Tetragonal BaAuAlGe2 from first principles

The starting structure is a calculated one from the Open Quantum Materials Database.

Method
We optimised the atoms and lattice with plane-wave r2SCAN in our DFT code, keeping the symmetry. For comparison we relaxed it with PBEsol (our DFT code).

Computing times, on virtual CPUs of a shared AMD EPYC server
Method | k-points | One run
r2SCAN (our DFT code) | 9×9×9 | 77 s on 1 CPU
PBEsol (our DFT code) | 9×9×9 | 44 s on 1 CPU
OFR2 (VASP) | 9×9×9 | not given
r2SCAN+SOC (our DFT code) | 9×9×9 | 3.1 min on 1 CPU
HSE06 (our DFT code) | 7×7×7 | 68 s on 4 CPUs
HSEsol+SOC (our DFT code) | 7×7×7 | 3.2 min on 12 CPUs
One run is the wall time to compute the 5-atom cell from scratch, at fixed geometry with those k-points, plus any analysis of its bands, orbitals and charges, which differs between methods.

The plasma energy is the unscreened one, from the bands' slopes on the Fermi surface, which was sampled on a fine grid of its own, and not on the k-mesh. It is not the plasmon's energy, which is shifted by transitions between bands. Among metals that have been measured, Drude fits to optical data mostly come within 10% of such values for simple and noble metals. They are up to about 40% lower for transition metals and their compounds, and lower still for strongly correlated ones. The mean over directions is a root mean square. Spin-orbit coupling can matter with Au: in tests on metals with 5d elements, it lowered the plasma energy by 5% typically and 17% at most. The resistivity is only the part that phonons cause in a perfect, ordered crystal, by the Boltzmann equation with harmonic phonons and no thermal expansion. In tests, half of 74 compounds measured 1.1 to 2 times r2SCAN's value, or 1.2 to 2.1 times PBEsol's, in part from their defects. A quarter measured more, carbides often several times as much, and a few about a third less than was computed. Spin-orbit coupling is left out, and can matter with Au: in tests with Ta, W, Re, Ir and Pt, leaving it out put the resistivity 4 to 36% low. The mean over directions is the inverse of the mean conductivity, and is near a polycrystal's value.

Structure
The crystal is tetragonal (I4mm). Its primitive cell in fractional coordinates:
a, b, c = 4.674, 4.674, 6.163 Å; α, β, γ = 112.28°, 112.28°, 90°
Al 0.3768 0.3768 0.7535
Ge 0.7509 0.2509 0.5018
Ge 0.2509 0.7509 0.5018
Ba 0.0009 0.0009 0.0018
Au 0.6253 0.6253 0.2506

Properties
Property | Method and value
Formation energy (eV/atom) | r2SCAN gives −0.511, PBEsol gives −0.532
Volume per atom (Å³) | r2SCAN gives 22.73, PBEsol gives 22.08
Resistivity from phonons at 300 K (mean over directions), in μΩ cm | r2SCAN gives 15.3, PBEsol gives 14.6
Drude plasma energy (mean over directions), in eV | r2SCAN gives 5.49, PBEsol gives 5.38

It has no band gap in r2SCAN. It has none in HSE06 or HSEsol+SOC either.

Stability
At 0 K, r2SCAN finds no imaginary vibration in a supercell of 135 atoms.